Relaxed structures: NbCrN

Films of NbCrN with (110) faces were cut to different thicknesses. Each has the bulk's composition, and bare surfaces. The in-plane lattice was held at the bulk's, and all atoms relaxed.

The (110) surface of NbCrN (P4/nmm), 4.2 Å film, relaxed in r2SCAN:
12
Lattice="7.365 0 0 0 4.2531 0 0 0 15.1198" pbc="T T F"
N 2.598 1.063 6.387
N 4.767 3.19 6.387
Nb 4.882 1.063 6.593
Nb 2.483 3.19 6.593
Cr 0.588 1.063 6.654
Cr 6.777 3.19 6.654
Nb 2.483 1.063 8.526
Cr 6.777 1.063 8.466
Cr 0.588 3.19 8.466
Nb 4.882 3.19 8.526
N 4.767 1.063 8.732
N 2.598 3.19 8.732

The (110) surface of NbCrN (P4/nmm), 4.2 Å film, relaxed in PBEsol:
12
Lattice="7.2762 0 0 0 4.2397 0 0 0 15.1198" pbc="T T F"
N 2.562 1.06 6.383
N 4.714 3.18 6.383
Nb 4.787 1.06 6.594
Nb 2.489 3.18 6.594
Cr 0.588 1.06 6.656
Cr 6.688 3.18 6.656
Nb 2.489 1.06 8.526
Cr 6.688 1.06 8.464
Cr 0.588 3.18 8.464
Nb 4.787 3.18 8.526
N 4.714 1.06 8.737
N 2.562 3.18 8.737

The (110) surface of NbCrN (P4/nmm), 6.4 Å film, relaxed in r2SCAN:
18
Lattice="7.365 0 0 0 4.2531 0 0 0 17.2397" pbc="T T F"
N 2.564 1.063 6.335
N 4.801 3.19 6.335
Nb 4.858 1.063 6.577
Nb 2.507 3.19 6.577
Cr 0.601 1.063 6.665
Cr 6.764 3.19 6.665
Nb 2.376 1.063 8.62
N 4.658 1.063 8.62
Cr 6.744 1.063 8.62
Cr 0.621 3.19 8.62
N 2.707 3.19 8.62
Nb 4.989 3.19 8.62
Cr 0.601 1.063 10.575
Cr 6.764 3.19 10.575
Nb 4.858 1.063 10.663
Nb 2.507 3.19 10.663
N 2.564 1.063 10.905
N 4.801 3.19 10.905

The (110) surface of NbCrN (P4/nmm), 6.4 Å film, relaxed in PBEsol:
18
Lattice="7.2762 0 0 0 4.2397 0 0 0 17.2397" pbc="T T F"
N 2.513 1.06 6.328
N 4.763 3.18 6.328
Nb 4.737 1.06 6.581
Nb 2.54 3.18 6.581
Cr 0.599 1.06 6.667
Cr 6.677 3.18 6.667
Nb 2.367 1.06 8.62
N 4.625 1.06 8.62
Cr 6.666 1.06 8.62
Cr 0.611 3.18 8.62
N 2.651 3.18 8.62
Nb 4.91 3.18 8.62
Cr 0.599 1.06 10.573
Cr 6.677 3.18 10.573
Nb 4.737 1.06 10.658
Nb 2.54 3.18 10.658
N 2.513 1.06 10.912
N 4.763 3.18 10.912

The (110) surface of NbCrN (P4/nmm), 8.5 Å film, relaxed in r2SCAN:
24
Lattice="7.365 0 0 0 4.2531 0 0 0 19.3595" pbc="T T F"
N 2.556 1.063 6.289
N 4.809 3.19 6.289
Nb 4.792 1.063 6.553
Nb 2.573 3.19 6.553
Cr 0.618 1.063 6.7
Cr 6.747 3.19 6.7
Nb 2.381 1.063 8.574
N 4.696 1.063 8.601
Cr 6.746 1.063 8.625
Cr 0.619 3.19 8.625
N 2.669 3.19 8.601
Nb 4.984 3.19 8.574
Cr 0.619 1.063 10.735
Cr 6.746 3.19 10.735
N 2.669 1.063 10.758
Nb 4.984 1.063 10.786
Nb 2.381 3.19 10.786
N 4.696 3.19 10.758
Cr 6.747 1.063 12.66
Cr 0.618 3.19 12.66
Nb 2.573 1.063 12.807
Nb 4.792 3.19 12.807
N 4.809 1.063 13.07
N 2.556 3.19 13.07

The (110) surface of NbCrN (P4/nmm), 8.5 Å film, relaxed in PBEsol:
24
Lattice="7.2762 0 0 0 4.2397 0 0 0 19.3595" pbc="T T F"
N 2.513 1.06 6.291
N 4.763 3.18 6.291
Nb 4.708 1.06 6.566
Nb 2.568 3.18 6.566
Cr 0.614 1.06 6.708
Cr 6.662 3.18 6.708
Nb 2.382 1.06 8.577
N 4.656 1.06 8.614
Cr 6.666 1.06 8.632
Cr 0.61 3.18 8.632
N 2.621 3.18 8.614
Nb 4.894 3.18 8.577
Cr 0.61 1.06 10.728
N 2.621 1.06 10.746
N 4.656 3.18 10.746
Cr 6.666 3.18 10.728
Nb 4.894 1.06 10.783
Nb 2.382 3.18 10.783
Cr 6.662 1.06 12.652
Cr 0.614 3.18 12.652
Nb 2.568 1.06 12.794
Nb 4.708 3.18 12.794
N 4.763 1.06 13.068
N 2.513 3.18 13.068

The (110) surface of NbCrN (P4/nmm), 10.6 Å film, relaxed in r2SCAN:
30
Lattice="7.365 0 0 0 4.2531 0 0 0 21.4794" pbc="T T F"
N 2.553 1.063 6.282
N 4.812 3.19 6.282
Nb 4.796 1.063 6.562
Nb 2.569 3.19 6.562
Cr 0.614 1.063 6.699
Cr 6.751 3.19 6.699
Nb 2.372 1.063 8.575
N 4.678 1.063 8.599
Cr 6.736 1.063 8.649
Cr 0.629 3.19 8.649
N 2.687 3.19 8.599
Nb 4.993 3.19 8.575
Cr 0.628 1.063 10.74
N 2.646 1.063 10.74
Nb 4.974 1.063 10.74
Nb 2.391 3.19 10.74
N 4.719 3.19 10.74
Cr 6.737 3.19 10.74
Cr 6.736 1.063 12.83
Cr 0.629 3.19 12.83
Nb 2.372 1.063 12.905
N 4.678 1.063 12.88
N 2.687 3.19 12.88
Nb 4.993 3.19 12.905
Cr 0.614 1.063 14.781
Cr 6.751 3.19 14.781
Nb 4.796 1.063 14.918
Nb 2.569 3.19 14.918
N 2.553 1.063 15.198
N 4.812 3.19 15.198

The (110) surface of NbCrN (P4/nmm), 10.6 Å film, relaxed in PBEsol:
30
Lattice="7.2762 0 0 0 4.2397 0 0 0 21.4794" pbc="T T F"
N 2.506 1.06 6.287
N 4.77 3.18 6.287
Nb 4.712 1.06 6.576
Nb 2.564 3.18 6.576
Cr 0.609 1.06 6.716
Cr 6.667 3.18 6.716
Nb 2.376 1.06 8.586
N 4.637 1.06 8.607
N 2.639 3.18 8.607
Nb 4.9 3.18 8.586
Cr 6.654 1.06 8.664
Cr 0.622 3.18 8.664
Cr 0.619 1.06 10.74
N 2.606 1.06 10.74
Nb 4.89 1.06 10.74
Nb 2.387 3.18 10.74
N 4.67 3.18 10.74
Cr 6.657 3.18 10.74
Cr 6.654 1.06 12.816
Cr 0.622 3.18 12.816
Nb 2.376 1.06 12.893
N 4.637 1.06 12.872
N 2.639 3.18 12.872
Nb 4.9 3.18 12.893
Cr 0.609 1.06 14.763
Cr 6.667 3.18 14.763
Nb 4.712 1.06 14.903
Nb 2.564 3.18 14.903
N 2.506 1.06 15.192
N 4.77 3.18 15.192
